Relaxed structures: Hf2MoCo6Al3

Biaxial strain was applied to Hf2MoCo6Al3 in the (001) plane. Positive strain is tensile. The atoms and the rest of the lattice relaxed, so that the only stress is the imposed one.

Hf2MoCo6Al3 (P4/mmm), +1.2% biaxial strain in the (001) plane, spin-polarized, relaxed in PBEsol (VASP):
{"group": "P4/mmm", "cell": {"a": 3.02, "c": 17.283}, "sites": [["Al", "1a", 0, 0, 0], ["Al", "2g", 0, 0, 0.3371], ["Co", "2h", 0.5, 0.5, 0.0791], ["Co", "2h", 0.5, 0.5, 0.256], ["Co", "2h", 0.5, 0.5, 0.4176], ["Hf", "2g", 0, 0, 0.1678], ["Mo", "1b", 0, 0, 0.5]]}

Hf2MoCo6Al3 (P4/mmm), +2.4% biaxial strain in the (001) plane, spin-polarized, relaxed in PBEsol (VASP):
{"group": "P4/mmm", "cell": {"a": 3.056, "c": 17.083}, "sites": [["Al", "1a", 0, 0, 0], ["Al", "2g", 0, 0, 0.3376], ["Co", "2h", 0.5, 0.5, 0.0794], ["Co", "2h", 0.5, 0.5, 0.2565], ["Co", "2h", 0.5, 0.5, 0.4182], ["Hf", "2g", 0, 0, 0.168], ["Mo", "1b", 0, 0, 0.5]]}

Hf2MoCo6Al3 (P4/mmm), +3.6% biaxial strain in the (001) plane, spin-polarized, relaxed in PBEsol (VASP):
{"group": "P4/mmm", "cell": {"a": 3.092, "c": 16.861}, "sites": [["Al", "1a", 0, 0, 0], ["Al", "2g", 0, 0, 0.3383], ["Co", "2h", 0.5, 0.5, 0.0798], ["Co", "2h", 0.5, 0.5, 0.2574], ["Co", "2h", 0.5, 0.5, 0.419], ["Hf", "2g", 0, 0, 0.1686], ["Mo", "1b", 0, 0, 0.5]]}

Hf2MoCo6Al3 (P4/mmm), +3.6% biaxial strain in the (001) plane, other dimensions held, spin-polarized, relaxed in PBEsol (VASP):
{"group": "P4/mmm", "cell": {"a": 3.092, "c": 17.478}, "sites": [["Al", "1a", 0, 0, 0], ["Al", "2g", 0, 0, 0.3376], ["Co", "2h", 0.5, 0.5, 0.0796], ["Co", "2h", 0.5, 0.5, 0.2557], ["Co", "2h", 0.5, 0.5, 0.4194], ["Hf", "2g", 0, 0, 0.1679], ["Mo", "1b", 0, 0, 0.5]]}
